Relaxed structures: NdGaGe

In NdGaGe, every Nd atom was replaced by La, Gd or Lu. Each began in the structure of NdGaGe, and the atoms and the lattice relaxed within its symmetry.

LuGaGe (P-6m2), held on the lattice of NdGaGe, relaxed in PBE (VASP):
{"group": "P-6m2", "cell": {"a": 4.26, "c": 4.356}, "sites": [["Ga", "1f", "2/3", "1/3", 0.5], ["Ge", "1d", "1/3", "2/3", 0.5], ["Lu", "1a", 0, 0, 0]]}
